Relaxed structures: CdS

In CdS, every S atom was replaced by Se or Te. Each began in the structure of CdS, and the atoms and the lattice relaxed within its symmetry.

CdSe (P63mc), held on the lattice of CdS, relaxed in PBE (VASP):
{"group": "P6_3mc", "cell": {"a": 4.2, "c": 6.836}, "sites": [["Cd", "2b", "1/3", "2/3", 0.0004], ["Se", "2b", "1/3", "2/3", 0.3766]]}
